EuRu6Ga3Ge (P-6m2)

The starting structure is that of SmRh6Ge4 (P-6m2), with Sm replaced by Eu, the Ge on one of its sites replaced by Ga, and Rh replaced by Ru.

VASP relaxed the atoms and the lattice in PBE+U, with PBE PAW potentials (Ga_d, Ge_d, Ru_pv, Eu), a 520 eV cutoff, Gaussian smearing of 0.1 eV, U = 6 eV on Eu f and 4×4×7 k-points along the computed cell's own vectors. The spins are collinear and spin–orbit coupling is left out, so no moment has an orbital part. An atom's moment is the part within a sphere round it, so the atoms' moments needn't add up to the cell's. In a test, a search of spin orders like the one below ended with antiparallel spins for three in four known antiferromagnets, and with parallel ones for seven in eight ferromagnets.

Computing times, on virtual CPUs of a shared Intel Xeon server
Method | k-points | Work | Runs | Total CPU time
PBE+U (VASP) | 4×4×7 | 1 cell of 11 atoms, relaxed | 7 | 62 h
A total includes any relaxation, mostly from another method's geometry, and further runs for band edges, spin states, other properties or references, whose cells and meshes can differ.

The PBE+U formation energy is against the pure elements, each relaxed by the same method, and has no fitted corrections. In a test on known compounds, such values lay typically 0.05 eV per atom from measured enthalpies, and over 0.18 in one case of ten. It doesn't show whether the crystal is stable against other compounds.

Net spin moment of the 11-atom cell: PBE+U gives 6.09 μB
Formation energy: PBE+U gives −0.034 eV/atom
Volume: PBE+U gives 16.29 Å³ per atom

In PBE+U the state given has parallel spins, and no gap or one of under 0.1 eV. Its spins started with sizes of 7 μB on Eu. The crystal was first relaxed from a start with parallel spins, and two other patterns of signs were then tried at that geometry. The first state is the one given. The nearest other had antiparallel spins that cancel, and lay 8 meV per atom of Eu above it. So small a difference leaves the true order open. The relaxation kept the symmetry of the atoms and their starting spins. Any distortions of under 0.02 Å were then averaged out.

The crystal is hexagonal, P-6m2 (No. 187), with a = 7.129 Å, c = 4.073 Å. These and the sites are of the conventional cell, and the computed one has 11 atoms.

Element | Site | Position | Spin moment in PBE+U (μB)
Ga | 3k | 0.0689, 0.5344, 1/2 | 0.00
Ge | 1a | 0, 0, 0 | 0.00
Ru | 3j | 0.2021, 0.4041, 0 | −0.14
Ru | 3k | 0.2492, 0.1246, 1/2 | −0.15
Eu | 1e | 2/3, 1/3, 0 | 6.63